Relaxed structures: GaFeO3

Biaxial strain was applied to GaFeO3 in the (11-20) plane. Positive strain is tensile. The atoms and the rest of the lattice relaxed, so that the only stress is the imposed one.

GaFeO3 (R32), -2.4% biaxial strain in the (11-20) plane, spin-polarized, not the ground state, relaxed in PBE (VASP):
{"group": "C2", "cell": {"a": 8.638, "b": 5.219, "c": 5.319, "beta": 122.77}, "sites": [["Fe", "4c", 0.1048, 0.0022, 0.3216], ["Ga", "4c", 0.1056, 0.4973, 0.821], ["O", "2a", 0, 0.6925, 0], ["O", "2b", 0, 0.7975, 0.5], ["O", "4c", 0.1496, 0.3515, 0.498], ["O", "4c", 0.1542, 0.154, 0.9982]]}

GaFeO3 (R32), -1.2% biaxial strain in the (11-20) plane, spin-polarized, not the ground state, relaxed in PBE (VASP):
{"group": "C2", "cell": {"a": 8.744, "b": 5.164, "c": 5.384, "beta": 122.77}, "sites": [["Fe", "4c", 0.1054, 0.0011, 0.3199], ["Ga", "4c", 0.1058, 0.4987, 0.8196], ["O", "2a", 0, 0.6918, 0], ["O", "2b", 0, 0.7985, 0.5], ["O", "4c", 0.1496, 0.3509, 0.4989], ["O", "4c", 0.1544, 0.1542, 0.9991]]}

GaFeO3 (R32), +1.2% biaxial strain in the (11-20) plane, spin-polarized, not the ground state, relaxed in PBE (VASP):
{"group": "C2", "cell": {"a": 8.956, "b": 5.056, "c": 5.515, "beta": 122.77}, "sites": [["Fe", "4c", 0.1069, 0.9989, 0.317], ["Ga", "4c", 0.1066, 0.5015, 0.8174], ["O", "2a", 0, 0.6905, 0], ["O", "2b", 0, 0.8, 0.5], ["O", "4c", 0.1501, 0.3495, 0.5012], ["O", "4c", 0.1547, 0.155, 0.0008]]}

GaFeO3 (R32), +2.4% biaxial strain in the (11-20) plane, spin-polarized, not the ground state, relaxed in PBE (VASP):
{"group": "C2", "cell": {"a": 9.062, "b": 5.003, "c": 5.58, "beta": 122.77}, "sites": [["Fe", "4c", 0.108, 0.9975, 0.3158], ["Ga", "4c", 0.1073, 0.5031, 0.8165], ["O", "2a", 0, 0.6903, 0], ["O", "2b", 0, 0.8002, 0.5], ["O", "4c", 0.1506, 0.3484, 0.5025], ["O", "4c", 0.1549, 0.1557, 0.0016]]}

GaFeO3 (R32), +2.4% biaxial strain in the (11-20) plane, other dimensions held, spin-polarized, not the ground state, relaxed in PBE (VASP):
{"group": "C2", "cell": {"a": 9.062, "b": 5.11, "c": 5.58, "beta": 122.77}, "sites": [["Fe", "4c", 0.1072, 0.9988, 0.3173], ["Ga", "4c", 0.1068, 0.5019, 0.8177], ["O", "2a", 0, 0.6912, 0], ["O", "2b", 0, 0.7991, 0.5], ["O", "4c", 0.1504, 0.3486, 0.5013], ["O", "4c", 0.1548, 0.1555, 0.0006]]}
